Relaxed structures: WTiMo2S8

One point defect at a time was put into WTiMo2S8: S vacancy (site 2 of 8); S vacancy (site 7 of 8); W-on-Mo antisite (site 2 of 2). The perfect cell has 36 atoms. Its lattice was held, and the atoms relaxed.

WTiMo2S8 (P3m1), relaxed in r2SCAN+D3(BJ):
{"group": "P3m1", "cell": {"a": 3.203, "c": 24.535}, "sites": [["Mo", "1b", "1/3", "2/3", 0.8747], ["Mo", "1c", "2/3", "1/3", 0.1247], ["S", "1b", "1/3", "2/3", 0.0619], ["S", "1b", "1/3", "2/3", 0.1876], ["S", "1b", "1/3", "2/3", 0.5632], ["S", "1b", "1/3", "2/3", 0.6874], ["S", "1c", "2/3", "1/3", 0.3122], ["S", "1c", "2/3", "1/3", 0.4383], ["S", "1c", "2/3", "1/3", 0.8119], ["S", "1c", "2/3", "1/3", 0.9376], ["Ti", "1c", "2/3", "1/3", 0.6253], ["W", "1b", "1/3", "2/3", 0.3752]]}

WTiMo2S8 (P3m1), relaxed in rVV10:
{"group": "P3m1", "cell": {"a": 3.249, "c": 24.67}, "sites": [["Mo", "1b", "1/3", "2/3", 0.8746], ["Mo", "1c", "2/3", "1/3", 0.1247], ["S", "1b", "1/3", "2/3", 0.0613], ["S", "1b", "1/3", "2/3", 0.1882], ["S", "1b", "1/3", "2/3", 0.5628], ["S", "1b", "1/3", "2/3", 0.6878], ["S", "1c", "2/3", "1/3", 0.3117], ["S", "1c", "2/3", "1/3", 0.439], ["S", "1c", "2/3", "1/3", 0.8112], ["S", "1c", "2/3", "1/3", 0.938], ["Ti", "1c", "2/3", "1/3", 0.6253], ["W", "1b", "1/3", "2/3", 0.3753]]}

A neutral S vacancy (site 2 of 8) in WTiMo2S8 (P3m1), 36-atom cell, relaxed in r2SCAN+D3(BJ):
{"group": "P31m", "cell": {"a": 5.548, "c": 24.535}, "sites": [["Mo", "1a", 0, 0, 0.8753], ["Mo", "2b", "1/3", "2/3", 0.8754], ["Mo", "3c", 0, 0.6629, 0.1261], ["S", "1a", 0, 0, 0.0665], ["S", "1a", 0, 0, 0.5613], ["S", "1a", 0, 0, 0.6875], ["S", "2b", "1/3", "2/3", 0.0626], ["S", "2b", "1/3", "2/3", 0.1888], ["S", "2b", "1/3", "2/3", 0.5613], ["S", "2b", "1/3", "2/3", 0.6875], ["S", "3c", 0, 0.6664, 0.3118], ["S", "3c", 0, 0.6666, 0.8125], ["S", "3c", 0, 0.667, 0.9382], ["S", "3c", 0, 0.6673, 0.4361], ["Ti", "1a", 0, 0, 0.3733], ["Ti", "2b", "1/3", "2/3", 0.3743], ["W", "3c", 0, 0.6667, 0.6244]]}

A neutral S vacancy (site 2 of 8) in WTiMo2S8 (P3m1), 36-atom cell, relaxed in rVV10:
{"group": "P31m", "cell": {"a": 5.627, "c": 24.67}, "sites": [["Mo", "1a", 0, 0, 0.8755], ["Mo", "2b", "1/3", "2/3", 0.8756], ["Mo", "3c", 0, 0.6616, 0.1262], ["S", "1a", 0, 0, 0.0664], ["S", "1a", 0, 0, 0.5607], ["S", "1a", 0, 0, 0.6881], ["S", "2b", "1/3", "2/3", 0.062], ["S", "2b", "1/3", "2/3", 0.1896], ["S", "2b", "1/3", "2/3", 0.5607], ["S", "2b", "1/3", "2/3", 0.6881], ["S", "3c", 0, 0.6627, 0.3111], ["S", "3c", 0, 0.6665, 0.8121], ["S", "3c", 0, 0.667, 0.939], ["S", "3c", 0, 0.6704, 0.4362], ["Ti", "1a", 0, 0, 0.3691], ["Ti", "2b", "1/3", "2/3", 0.376], ["W", "3c", 0, "2/3", 0.6244]]}

A neutral S vacancy (site 7 of 8) in WTiMo2S8 (P3m1), 36-atom cell, relaxed in r2SCAN+D3(BJ):
{"group": "P31m", "cell": {"a": 5.548, "c": 24.535}, "sites": [["Mo", "1a", 0, 0, 0.1245], ["Mo", "2b", "1/3", "2/3", 0.1245], ["Mo", "3c", 0, 0.3366, 0.8759], ["S", "1a", 0, 0, 0.3123], ["S", "1a", 0, 0, 0.4366], ["S", "1a", 0, 0, 0.8162], ["S", "2b", "1/3", "2/3", 0.3123], ["S", "2b", "1/3", "2/3", 0.4366], ["S", "2b", "1/3", "2/3", 0.8125], ["S", "2b", "1/3", "2/3", 0.9387], ["S", "3c", 0, 0.3331, 0.688], ["S", "3c", 0, 0.3332, 0.0617], ["S", "3c", 0, 0.3333, 0.1874], ["S", "3c", 0, 0.3334, 0.5618], ["Ti", "3c", 0, 0.3333, 0.3744], ["W", "1a", 0, 0, 0.6249], ["W", "2b", "1/3", "2/3", 0.625]]}

A neutral S vacancy (site 7 of 8) in WTiMo2S8 (P3m1), 36-atom cell, relaxed in rVV10:
{"group": "P31m", "cell": {"a": 5.627, "c": 24.67}, "sites": [["Mo", "1a", 0, 0, 0.1243], ["Mo", "2b", "1/3", "2/3", 0.1243], ["Mo", "3c", 0, 0.3376, 0.8761], ["S", "1a", 0, 0, 0.312], ["S", "1a", 0, 0, 0.437], ["S", "1a", 0, 0, 0.816], ["S", "2b", "1/3", "2/3", 0.312], ["S", "2b", "1/3", "2/3", 0.437], ["S", "2b", "1/3", "2/3", 0.812], ["S", "2b", "1/3", "2/3", 0.9395], ["S", "3c", 0, 0.333, 0.6886], ["S", "3c", 0, 0.3332, 0.0609], ["S", "3c", 0, 0.3333, 0.1878], ["S", "3c", 0, 0.3334, 0.5612], ["Ti", "3c", 0, 0.3333, 0.3745], ["W", "1a", 0, 0, 0.6249], ["W", "2b", "1/3", "2/3", 0.625]]}

A neutral W-on-Mo antisite (site 2 of 2) in WTiMo2S8 (P3m1), 36-atom cell, relaxed in r2SCAN+D3(BJ):
{"group": "P31m", "cell": {"a": 5.548, "c": 24.535}, "sites": [["Mo", "2b", "1/3", "2/3", 0.8752], ["Mo", "3c", 0, 0.6667, 0.1254], ["S", "1a", 0, 0, 0.0626], ["S", "1a", 0, 0, 0.1883], ["S", "1a", 0, 0, 0.5616], ["S", "1a", 0, 0, 0.6877], ["S", "2b", "1/3", "2/3", 0.0626], ["S", "2b", "1/3", "2/3", 0.1883], ["S", "2b", "1/3", "2/3", 0.5616], ["S", "2b", "1/3", "2/3", 0.6877], ["S", "3c", 0, 0.6667, 0.4368], ["S", "3c", 0, 0.6667, 0.3125], ["S", "3c", 0, 0.6677, 0.9382], ["S", "3c", 0, 0.6677, 0.8123], ["Ti", "1a", 0, 0, 0.3746], ["Ti", "2b", "1/3", "2/3", 0.3746], ["W", "1a", 0, 0, 0.8753], ["W", "3c", 0, 0.6667, 0.6246]]}

A neutral W-on-Mo antisite (site 2 of 2) in WTiMo2S8 (P3m1), 36-atom cell, relaxed in rVV10:
{"group": "P31m", "cell": {"a": 5.627, "c": 24.67}, "sites": [["Mo", "2b", "1/3", "2/3", 0.8752], ["Mo", "3c", 0, 0.6667, 0.1255], ["S", "1a", 0, 0, 0.0621], ["S", "1a", 0, 0, 0.189], ["S", "1a", 0, 0, 0.5608], ["S", "1a", 0, 0, 0.6882], ["S", "2b", "1/3", "2/3", 0.0621], ["S", "2b", "1/3", "2/3", 0.189], ["S", "2b", "1/3", "2/3", 0.5608], ["S", "2b", "1/3", "2/3", 0.6882], ["S", "3c", 0, "2/3", 0.3122], ["S", "3c", 0, "2/3", 0.4372], ["S", "3c", 0, 0.6677, 0.9388], ["S", "3c", 0, 0.6677, 0.8117], ["Ti", "1a", 0, 0, 0.3747], ["Ti", "2b", "1/3", "2/3", 0.3747], ["W", "1a", 0, 0, 0.8752], ["W", "3c", 0, 0.6667, 0.6245]]}
